Relaxed structures: AgAsO2

Films of AgAsO2 with (001) faces were cut to different thicknesses. Each has the bulk's composition, and bare surfaces. Indices refer to the conventional cell of the ordered crystal (C2). The in-plane lattice was held at the bulk's, and all atoms relaxed.

AgAsO2 (C2), relaxed in PBEsol (VASP):
{"group": "C2", "cell": {"a": 9.254, "b": 4.456, "c": 6.696, "beta": 110.07}, "sites": [["Ag", "4c", 0.1148, 0.4821, 0.8299], ["As", "4c", 0.1634, 0.4278, 0.3306], ["O", "4c", 0.2113, 0.033, 0.3991], ["O", "4c", 0.2226, 0.9806, 0.8244]]}

The (001) surface of AgAsO2 (C2), 6.3 Å film, relaxed in PBEsol (VASP):
8
Lattice="4.4563 0 0 -2.2282 4.627 0 0 0 17.1507" pbc="T T F"
O -0.104 2.233 6.618
Ag 2.077 1.45 6.786
As -0.274 3.724 7.445
O 2.416 3.544 7.936
O 0.188 3.38 9.215
As 1.954 3.2 9.706
Ag 2.077 0.847 10.365
O 4.352 0.064 10.533

The (001) surface of AgAsO2 (C2), 12.6 Å film, relaxed in PBEsol (VASP):
16
Lattice="4.4563 0 0 -2.2282 4.627 0 0 0 23.44" pbc="T T F"
O -0.124 2.246 6.605
Ag 2.061 1.451 6.746
As -0.29 3.727 7.457
O 2.397 3.555 7.94
O 0.171 3.345 9.212
As 1.922 3.048 9.658
Ag 2.162 0.831 10.632
O 2.16 4.465 10.619
O 2.16 0.129 12.821
Ag 2.162 3.764 12.808
As 1.922 1.547 13.782
O 0.171 1.249 14.228
O 2.397 1.04 15.5
As -0.29 0.868 15.983
Ag 2.061 3.143 16.694
O -0.124 2.348 16.835

The (001) surface of AgAsO2 (C2), 18.9 Å film, relaxed in PBEsol (VASP):
24
Lattice="4.4563 0 0 -2.2282 4.627 0 0 0 29.7293" pbc="T T F"
O -0.13 2.248 6.611
Ag 2.054 1.454 6.749
As -0.297 3.73 7.46
O 2.389 3.558 7.943
O 0.163 3.351 9.216
As 1.915 3.052 9.66
Ag 2.158 0.839 10.64
O 2.154 4.471 10.62
O 2.154 0.134 12.823
Ag 2.159 3.755 12.797
As 1.921 1.544 13.798
O 0.161 1.259 14.231
O 2.389 1.005 15.498
As -0.308 0.72 15.931
O -0.074 2.131 16.907
Ag 2.159 3.137 16.933
Ag -0.07 1.426 19.09
O 2.154 2.421 19.109
As 1.915 3.839 20.07
O 0.163 3.541 20.513
O 2.389 3.333 21.787
As -0.297 3.161 22.269
Ag -0.174 0.811 22.98
O 2.098 0.016 23.118
